Computed properties of LaPt2Ge (Pnma)

The starting structure is a calculated one from the Alexandria database (agm005616450).

How was it computed?
The geometry is from r2SCAN (our DFT code, 500 eV cutoff) under symmetry constraints. Single-point runs followed with the hybrid HSE06 (our DFT code). Values from PBEsol (our DFT code) and the machine-learned potential PET-OMat-S follow a separate relaxation.

Computing times, on virtual CPUs of a shared Intel Xeon server
Method | k-points | One run
r2SCAN (our DFT code) | 4×4×5 | 91 s on 2 CPUs
r2SCAN (VASP) | 4×4×5 | not given
PBEsol (our DFT code) | 4×4×5 | 1.8 min on 1 CPU
r2SCAN+SOC (our DFT code) | 4×4×5 | 1.9 min on 6 CPUs
HSE06 (our DFT code) | 4×4×5 | 1.8 min on 8 CPUs
PET-OMat-S | n/a | under 1 s on 1 CPU
One run is the wall time to compute the 16-atom cell from scratch, at fixed geometry with those k-points, plus any analysis of its bands, orbitals and charges, which differs between methods.

HSE06 tends to make a metal's bands too wide and its moments too large, so a GGA is often nearer to measurement. The density of states is a broadened average over interpolated bands, and can be 20% or more from the value at the Fermi level itself.

Where are the atoms?
{"space_group": "Pnma (No. 62)", "abc_angstrom": [7.682, 6.948, 5.987], "angles": [90, 90, 90], "sites": [["Ge", "4c", 0.1283, 0.25, 0.6497], ["La", "4c", 0.4743, 0.25, 0.3471], ["Pt", "8d", 0.1792, 0.5515, 0.4191]]}

What is known of its stability?
At 0 K, PBEsol finds a vibration that is very soft or unstable.

What does the calculation predict?
Property | r2SCAN | HSE06 | PBEsol | PET-OMat-S
Formation energy (eV/atom) | −1.062 | n/a | −0.987 | −0.995
Volume per atom (Å³) | 19.97 | n/a | 19.37 | 20.29
Bulk modulus (GPa) | n/a | n/a | 133 | 114
Density of states within 0.4 eV of E_F (states/eV per atom) | 0.33 | 0.27 | 0.38 | n/a
Shear modulus (GPa) | n/a | n/a | 36 | 25
Debye temperature from elasticity (K) | n/a | n/a | 210 | 175
Highest phonon at Γ (cm⁻¹) | n/a | n/a | 226 | 211

It has no band gap in r2SCAN. It has none in HSE06 either.